Relaxed structures: Ca4Sb2S

In Ca4Sb2S, every Ca atom was replaced by Mg, Sr, Cd or Ba. Each began in the structure of Ca4Sb2S, and the atoms and the lattice relaxed within its symmetry.

Ca4Sb2S (I4/mmm), unstable to distortion according to a learned potential, relaxed in r2SCAN (our DFT code):
{"group": "I4/mmm", "cell": {"a": 5.143, "c": 16.374}, "sites": [["Ca", "4c", 0, 0.5, 0], ["Ca", "4e", 0, 0, 0.1755], ["S", "2a", 0, 0, 0], ["Sb", "4e", 0, 0, 0.3651]]}

Ca4Sb2S (I4/mmm), unstable to distortion according to a learned potential, relaxed in PBEsol (VASP):
{"group": "I4/mmm", "cell": {"a": 5.096, "c": 16.205}, "sites": [["Ca", "4c", 0, 0.5, 0], ["Ca", "4e", 0, 0, 0.1753], ["S", "2a", 0, 0, 0], ["Sb", "4e", 0, 0, 0.3655]]}

Ca4Sb2S (I4/mmm), unstable to distortion according to a learned potential, relaxed in LDA (our DFT code):
{"group": "I4/mmm", "cell": {"a": 5.026, "c": 15.969}, "sites": [["Ca", "4c", 0, 0.5, 0], ["Ca", "4e", 0, 0, 0.1749], ["S", "2a", 0, 0, 0], ["Sb", "4e", 0, 0, 0.3656]]}

Ca4Sb2S (I4/mmm), unstable to distortion according to a learned potential, relaxed in r2SCAN+SOC (our DFT code):
{"group": "I4/mmm", "cell": {"a": 5.143, "c": 16.37}, "sites": [["Ca", "4c", 0, 0.5, 0], ["Ca", "4e", 0, 0, 0.1756], ["S", "2a", 0, 0, 0], ["Sb", "4e", 0, 0, 0.3651]]}

Ca4Sb2S (I4/mmm), unstable to distortion according to a learned potential, relaxed in HSE06 (our DFT code):
{"group": "I4/mmm", "cell": {"a": 5.147, "c": 16.379}, "sites": [["Ca", "4c", 0, 0.5, 0], ["Ca", "4e", 0, 0, 0.1757], ["S", "2a", 0, 0, 0], ["Sb", "4e", 0, 0, 0.3653]]}

Mg4Sb2S (I4/mmm), unstable to distortion according to a learned potential, relaxed in PBEsol (VASP):
{"group": "I4/mmm", "cell": {"a": 4.755, "c": 14.619}, "sites": [["Mg", "4c", 0, 0.5, 0], ["Mg", "4e", 0, 0, 0.1748], ["S", "2a", 0, 0, 0], ["Sb", "4e", 0, 0, 0.3636]]}

Mg4Sb2S (I4/mmm), unstable to distortion according to a learned potential, relaxed in r2SCAN+SOC (our DFT code):
{"group": "I4/mmm", "cell": {"a": 4.762, "c": 14.702}, "sites": [["Mg", "4c", 0, 0.5, 0], ["Mg", "4e", 0, 0, 0.1748], ["S", "2a", 0, 0, 0], ["Sb", "4e", 0, 0, 0.3626]]}

Mg4Sb2S (I4/mmm), unstable to distortion according to a learned potential, relaxed in HSE06 (our DFT code):
{"group": "I4/mmm", "cell": {"a": 4.768, "c": 14.643}, "sites": [["Mg", "4c", 0, 0.5, 0], ["Mg", "4e", 0, 0, 0.175], ["S", "2a", 0, 0, 0], ["Sb", "4e", 0, 0, 0.3631]]}

Sr4Sb2S (I4/mmm), unstable to distortion according to a learned potential, relaxed in PBEsol (VASP):
{"group": "I4/mmm", "cell": {"a": 5.416, "c": 17.085}, "sites": [["S", "2a", 0, 0, 0], ["Sb", "4e", 0, 0, 0.3674], ["Sr", "4c", 0, 0.5, 0], ["Sr", "4e", 0, 0, 0.1771]]}

Sr4Sb2S (I4/mmm), unstable to distortion according to a learned potential, relaxed in LDA (our DFT code):
{"group": "I4/mmm", "cell": {"a": 5.348, "c": 16.853}, "sites": [["S", "2a", 0, 0, 0], ["Sb", "4e", 0, 0, 0.3675], ["Sr", "4c", 0, 0.5, 0], ["Sr", "4e", 0, 0, 0.1769]]}

Sr4Sb2S (I4/mmm), unstable to distortion according to a learned potential, relaxed in r2SCAN+SOC (our DFT code):
{"group": "I4/mmm", "cell": {"a": 5.468, "c": 17.292}, "sites": [["S", "2a", 0, 0, 0], ["Sb", "4e", 0, 0, 0.3667], ["Sr", "4c", 0, 0.5, 0], ["Sr", "4e", 0, 0, 0.1773]]}

Sr4Sb2S (I4/mmm), unstable to distortion according to a learned potential, relaxed in HSE06 (our DFT code):
{"group": "I4/mmm", "cell": {"a": 5.462, "c": 17.272}, "sites": [["S", "2a", 0, 0, 0], ["Sb", "4e", 0, 0, 0.3668], ["Sr", "4c", 0, 0.5, 0], ["Sr", "4e", 0, 0, 0.1774]]}

Cd4Sb2S (I4/mmm), unstable to distortion according to a learned potential, relaxed in PBEsol (VASP):
{"group": "I4/mmm", "cell": {"a": 5.202, "c": 13.965}, "sites": [["Cd", "4c", 0, 0.5, 0], ["Cd", "4e", 0, 0, 0.1832], ["S", "2a", 0, 0, 0], ["Sb", "4e", 0, 0, 0.3781]]}

Cd4Sb2S (I4/mmm), unstable to distortion according to a learned potential, relaxed in LDA (our DFT code):
{"group": "I4/mmm", "cell": {"a": 5.123, "c": 13.804}, "sites": [["Cd", "4c", 0, 0.5, 0], ["Cd", "4e", 0, 0, 0.1826], ["S", "2a", 0, 0, 0], ["Sb", "4e", 0, 0, 0.3774]]}

Cd4Sb2S (I4/mmm), unstable to distortion according to a learned potential, relaxed in r2SCAN+SOC (our DFT code):
{"group": "I4/mmm", "cell": {"a": 5.262, "c": 14.049}, "sites": [["Cd", "4c", 0, 0.5, 0], ["Cd", "4e", 0, 0, 0.1824], ["S", "2a", 0, 0, 0], ["Sb", "4e", 0, 0, 0.3752]]}

Cd4Sb2S (I4/mmm), unstable to distortion according to a learned potential, relaxed in HSE06 (our DFT code):
{"group": "I4/mmm", "cell": {"a": 5.276, "c": 14.017}, "sites": [["Cd", "4c", 0, 0.5, 0], ["Cd", "4e", 0, 0, 0.1827], ["S", "2a", 0, 0, 0], ["Sb", "4e", 0, 0, 0.3759]]}

Ba4Sb2S (I4/mmm), unstable to distortion according to a learned potential, relaxed in PBEsol (VASP):
{"group": "I4/mmm", "cell": {"a": 5.731, "c": 17.915}, "sites": [["Ba", "4c", 0, 0.5, 0], ["Ba", "4e", 0, 0, 0.1786], ["S", "2a", 0, 0, 0], ["Sb", "4e", 0, 0, 0.3684]]}

Ba4Sb2S (I4/mmm), unstable to distortion according to a learned potential, relaxed in LDA (our DFT code):
{"group": "I4/mmm", "cell": {"a": 5.675, "c": 17.707}, "sites": [["Ba", "4c", 0, 0.5, 0], ["Ba", "4e", 0, 0, 0.1785], ["S", "2a", 0, 0, 0], ["Sb", "4e", 0, 0, 0.3686]]}

Ba4Sb2S (I4/mmm), unstable to distortion according to a learned potential, relaxed in r2SCAN+SOC (our DFT code):
{"group": "I4/mmm", "cell": {"a": 5.81, "c": 18.219}, "sites": [["Ba", "4c", 0, 0.5, 0], ["Ba", "4e", 0, 0, 0.179], ["S", "2a", 0, 0, 0], ["Sb", "4e", 0, 0, 0.3676]]}

Ba4Sb2S (I4/mmm), unstable to distortion according to a learned potential, relaxed in HSE06 (our DFT code):
{"group": "I4/mmm", "cell": {"a": 5.797, "c": 18.178}, "sites": [["Ba", "4c", 0, 0.5, 0], ["Ba", "4e", 0, 0, 0.179], ["S", "2a", 0, 0, 0], ["Sb", "4e", 0, 0, 0.3676]]}

Cd4Sb2S (I4/mmm), held on the lattice of Ca4Sb2S, relaxed in r2SCAN (our DFT code):
{"group": "I4/mmm", "cell": {"a": 5.144, "c": 16.373}, "sites": [["Cd", "4c", 0, 0.5, 0], ["Cd", "4e", 0, 0, 0.1857], ["S", "2a", 0, 0, 0], ["Sb", "4e", 0, 0, 0.3643]]}

Cd4Sb2S (I4/mmm), held on the lattice of Ca4Sb2S, relaxed in PBEsol (VASP):
{"group": "I4/mmm", "cell": {"a": 5.097, "c": 16.202}, "sites": [["Cd", "4c", 0, 0.5, 0], ["Cd", "4e", 0, 0, 0.1839], ["S", "2a", 0, 0, 0], ["Sb", "4e", 0, 0, 0.3659]]}

Cd4Sb2S (I4/mmm), held on the lattice of Ca4Sb2S, relaxed in LDA (our DFT code):
{"group": "I4/mmm", "cell": {"a": 5.027, "c": 15.968}, "sites": [["Cd", "4c", 0, 0.5, 0], ["Cd", "4e", 0, 0, 0.1826], ["S", "2a", 0, 0, 0], ["Sb", "4e", 0, 0, 0.365]]}

Cd4Sb2S (I4/mmm), held on the lattice of Ca4Sb2S, relaxed in r2SCAN+SOC (our DFT code):
{"group": "I4/mmm", "cell": {"a": 5.144, "c": 16.368}, "sites": [["Cd", "4c", 0, 0.5, 0], ["Cd", "4e", 0, 0, 0.1854], ["S", "2a", 0, 0, 0], ["Sb", "4e", 0, 0, 0.3644]]}

Cd4Sb2S (I4/mmm), held on the lattice of Ca4Sb2S, relaxed in HSE06 (our DFT code):
{"group": "I4/mmm", "cell": {"a": 5.147, "c": 16.377}, "sites": [["Cd", "4c", 0, 0.5, 0], ["Cd", "4e", 0, 0, 0.1867], ["S", "2a", 0, 0, 0], ["Sb", "4e", 0, 0, 0.3652]]}
